Crystal record: InSnTe (R-3m)

The starting structure is a calculated one, made by putting other elements into a structure from the Materials Project or the Crystallography Open Database and relaxing it with the learned potential PET-OMat.

How was it computed?
VASP relaxed the cell in r2SCAN+D3(BJ), with PBE PAW potentials (In_d, Sn_d, Te), a 450 eV cutoff, Gaussian smearing of 0.1 eV. That geometry also served for the hybrid HSE06+D3(BJ) (VASP). A copy was also relaxed with rev-vdW-DF2 (Quantum ESPRESSO) and the machine-learned potential SevenNet-l3i5+D3(BJ).

Computing times, on virtual CPUs of a shared Intel Xeon server
Method | k-points | One run
r2SCAN+D3(BJ) (VASP) | 10×10×10 | not given
rev-vdW-DF2 (Quantum ESPRESSO) | 10×10×10 | 4.8 min on 16 CPUs
r2SCAN+rVV10 (VASP) | 10×10×10 | not given
revPBE0 (VASP) | 5×5×5 | not given
HSE06+D3(BJ) (VASP) | 10×10×10 | not given
SevenNet-l3i5+D3(BJ) | n/a | under 1 s on 1 CPU
One run is the wall time to compute the 6-atom cell from scratch, at fixed geometry with those k-points, plus any analysis of its bands, orbitals and charges, which differs between methods. HSE06+D3(BJ) (VASP) takes its exact exchange from every second k-point along each axis.

Spin-orbit coupling is left out of the properties listed below, though the crystal holds Te.

What does the calculation predict?
Property | Method and value
Band gap (eV) | r2SCAN+D3(BJ) gives 0.08, HSE06+D3(BJ) gives 0.30, rev-vdW-DF2 gives 0.00
Formation energy (eV/atom) | r2SCAN+D3(BJ) gives −0.285, rev-vdW-DF2 gives −0.187, SevenNet-l3i5+D3(BJ) gives −0.197
Volume per atom (Å³) | r2SCAN+D3(BJ) gives 36.00, rev-vdW-DF2 gives 36.76, SevenNet-l3i5+D3(BJ) gives 35.22
Bulk modulus (GPa) | SevenNet-l3i5+D3(BJ) gives 27

The r2SCAN+D3(BJ) gap is so narrow that the bands may be crossed or inverted.

What is known of its stability?
At 0 K, SevenNet-l3i5+D3(BJ) finds no imaginary vibration in a supercell of 24 atoms.

Where are the atoms?
The crystal is trigonal (R-3m). Its primitive cell in extended XYZ format, in Å:
6
Lattice="4.4551 0 0 -2.2275 -3.8582 0 0 2.5721 -12.5666" pbc="T T T"
In 2.228 -1.286 -3.306
In 0 0 -9.26
Sn 2.228 -1.286 -0.513
Sn 0 0 -12.054
Te 2.228 -1.286 -7.965
Te 0 0 -4.602